GdNiO3 (Pnma)

The starting structure is Materials Project mp-505604.

Method
VASP relaxed the atoms and the lattice in PBE+U, with PBE PAW potentials (O, Ni_pv, Gd), a 520 eV cutoff, Gaussian smearing of 0.05 eV, U = 6.2 eV on Ni d, U = 6 eV on Gd f and 4×3×4 k-points along the computed cell's own vectors. The spins are collinear and spin–orbit coupling is left out, so no moment has an orbital part. An atom's moment is the part within a sphere round it, so the atoms' moments needn't add up to the cell's. In a test, such moments on V to Ni lay typically 0.2 to 0.4 μB from measured ordered moments. In a test, a search of spin orders like the one below ended with antiparallel spins for three in four known antiferromagnets, and with parallel ones for seven in eight ferromagnets.

Computing times, on virtual CPUs of a shared server
Method | k-points | Work | Runs | Total CPU time
PBE+U (VASP) | 4×3×4 | 1 cell of 20 atoms, relaxed | 10 | 25 h
A total includes any relaxation, mostly from another method's geometry, and further runs for band edges, spin states, other properties or references, whose cells and meshes can differ.

The PBE+U formation energy is against the pure elements, each relaxed by the same method but with no U on Ni. It includes the fitted corrections of Wang et al. (2021) that the Materials Project uses: −0.687 eV for each O and −2.541 eV for each Ni. In a test on known compounds, such values lay typically 0.05 eV per atom from measured enthalpies, and over 0.18 in one case of ten. It doesn't show whether the crystal is stable against other compounds.

Structure
The crystal is orthorhombic, Pnma (No. 62), with a = 5.593 Å, b = 7.599 Å, c = 5.302 Å. These and the sites are of the conventional cell, and the computed one has 20 atoms.

Element | Site | Position | Spin moment in PBE+U (μB)
O | 4c | 0.4746, 1/4, 0.0941 | −0.13
O | 8d | 0.1991, 0.5485, 0.2002 | −0.14
Ni | 4b | 0, 0, 1/2 | 1.41
Gd | 4c | 0.0685, 1/4, 0.9827 | 6.85

Results
Net spin moment of the 20-atom cell: PBE+U gives 32.00 μB
Formation energy: PBE+U gives −2.450 eV/atom
Volume: PBE+U gives 11.27 Å³ per atom

In PBE+U the state given has parallel spins, and no gap or one of under 0.1 eV. Its spins started with sizes of 3 μB on Ni and 7 μB on Gd. The crystal was first relaxed from a start with parallel spins, and two other patterns of signs were then tried at that geometry. The first state is the one given. The nearest other had antiparallel spins that don't cancel, with a net moment of 24.00 μB for this cell, and lay 6 meV per atom of Gd or Ni above it. So small a difference leaves the true order open. The relaxation kept the symmetry of the atoms and their starting spins. Any distortions of under 0.02 Å were then averaged out.

Experiment
The measured lattice constant c is 5.25967 Å at 303 K (Serrano-Sánchez et al., 2021; one of 2 reports), while PBE+U gives 5.302 Å. The measured lattice constant a is 5.49015 Å at 303 K (Serrano-Sánchez et al., 2021; one of 2 reports), while PBE+U gives 5.593 Å. The measured lattice constant b is 7.51213 Å at 303 K (Serrano-Sánchez et al., 2021; one of 2 reports), while PBE+U gives 7.599 Å. The measured saturation moment per atom is 1.5 μB at 2 K (Serrano-Sánchez et al., 2021; it includes the orbital moment), while PBE+U gives 1.60 μB.